Orthorhombic Mn2PdNi5 from first principles

Mn2PdNi5 was modelled from Mn2CoNi5 (Pmmm; itself made from MnNi3 by substitution) by replacing Co by Pd.

Method
The geometry is from PBEsol (VASP, 500 eV cutoff) under symmetry constraints. Values from the machine-learned potential PET-OMat-S follow a separate relaxation.

Computing times, on virtual CPUs of a shared server
Method | k-points | One run
PBEsol (VASP) | 10×10×5 | 3.6 min on 6 CPUs
PET-OMat-S | n/a | under 1 s on 1 CPU
One run is the wall time to compute the 8-atom cell from scratch, at fixed geometry with those k-points, plus any analysis of its bands, orbitals and charges, which differs between methods.

The density of states is a broadened average over interpolated bands, and can be 20% or more from the value at the Fermi level itself. The formation energy's elemental references include antiferromagnetic fcc Mn. The spins were started parallel, and another order may lie lower.

Structure
data_Mn2PdNi5
_symmetry_space_group_name_H-M 'Pmmm'
_symmetry_Int_Tables_number 47
_cell_length_a 3.568
_cell_length_b 3.579
_cell_length_c 7.135
_cell_angle_alpha 90
_cell_angle_beta 90
_cell_angle_gamma 90
loop_
_atom_site_label
_atom_site_fract_x
_atom_site_fract_y
_atom_site_fract_z
Mn1 0 0 0.2599
Pd1 0 0.5 0
Ni1 0.5 0.5 0.2591
Ni2 0.5 0 0
Ni3 0.5 0 0.5
Ni4 0 0.5 0.5

Stability
At 0 K, PET-OMat-S finds no imaginary vibration in a supercell of 32 atoms.

Properties
Formation energy (eV/atom): PBEsol gives −0.080, PET-OMat-S gives −0.124
Spin moment per atom (μB): PBEsol gives 1.15
Volume per atom (Å³): PBEsol gives 11.39, PET-OMat-S gives 11.91
Bulk modulus (GPa): PET-OMat-S gives 172
Density of states at E_F (states/eV per atom): PBEsol gives 1.09

It has no band gap in PBEsol, and the states at the Fermi level are mainly Ni d and Mn d.